Pb2Cu2Cr2TeS5 (Pm)

Pb2Cu2Cr2TeS5 was built from BaCuCrTe3 (P21/m) by replacing 83.3% of the Te by S in an ordered pattern, then replacing Ba by Pb.

The geometry is from r2SCAN (our DFT code, 500 eV cutoff) under symmetry constraints. Single-point runs followed with G0W0@r2SCAN (VASP).

Computing times, on virtual CPUs of a shared AMD EPYC server
Method | k-points | One run
r2SCAN (our DFT code) | 3×7×3 | 2.9 min on 1 CPU
mBJ (VASP) | 3×7×3 | not given
SCAN+rVV10 (VASP) | 3×7×3 | not given
HSE06 (our DFT code) | 2×4×2 | 2.3 min on 2 CPUs
HSEsol (our DFT code) | 2×4×2 | 2.2 min on 2 CPUs
G0W0@r2SCAN (VASP) | 2×4×2 | not given
PBEsol+DMFT (w2dynamics) | 10×4×4 | not given
One run is the wall time to compute the 12-atom cell from scratch, at fixed geometry with those k-points, plus any analysis of its bands, orbitals and charges, which differs between methods. Semilocal runs correct the energies, forces and stresses of HSE06 (our DFT code) and HSEsol (our DFT code) for a coarse k-mesh, and a single run's time leaves them out. DMFT's k-points and times are for primitive cells, which can have fewer atoms, and one run covers its bands and all the iterations of its loop.

The G0W0@r2SCAN k-mesh misses a band edge, which was reached by a step of 0.10 eV along the r2SCAN bands. Spin-orbit coupling is left out of the properties listed below, though the crystal holds Pb and Te. The formation energy's elemental references include the S8 molecule. Bulk Pb2Cu2Cr2TeS5 was computed with parallel spins. At its relaxed geometry under PBEsol, the lower of two antiparallel starts ends within 15 meV per magnetic atom, so the true order is left open.

The crystal is monoclinic (Pm). Its primitive cell in extended XYZ format, in Å:
12
Lattice="8.0054 0 0.0168 0 3.7898 0 -2.4392 0 8.1682" pbc="T T T"
Cr 5.074 2.842 1.247
Cr 0.581 0.947 6.853
Cu -0.734 2.842 4.798
Cu 6.419 0.947 3.362
S -1.1 2.842 7.043
S 6.663 0.947 1.011
S 2.227 2.842 7.014
S 5.12 2.842 3.755
S 0.629 0.947 4.408
Te 3.183 0.947 1.361
Pb 0.685 2.842 2.133
Pb 4.649 0.947 6.124

Band gap (eV): r2SCAN gives 0.11, G0W0@r2SCAN gives 0.48
Formation energy (eV/atom): r2SCAN gives −0.591
Spin moment per atom (μB): r2SCAN gives 0.50
Volume per atom (Å³): r2SCAN gives 20.66

The r2SCAN gap is so narrow that the bands may be crossed or inverted. The hybrid HSE06 in our DFT code disagrees on the band gap, giving 0.80 eV. PBEsol in our DFT code disagrees on the formation energy, giving −0.402 eV/atom. Dynamical mean-field theory (PBEsol+DMFT in w2dynamics; U = 4.5 eV and J = 0.7 eV on Cr d; a static U of 3 eV on S p and 2 eV on Te p) describes the paramagnet at 600 K. Such results depend on U and J, and a gap is typically 0.6 eV off. The paramagnet is an insulator, whose states are 20% Cr d just below the gap and 46% just above. It has a gap of about 0.5 eV and unscreened d moments of up to 3.2 μB.

At 0 K, r2SCAN finds a vibration that is very soft or unstable.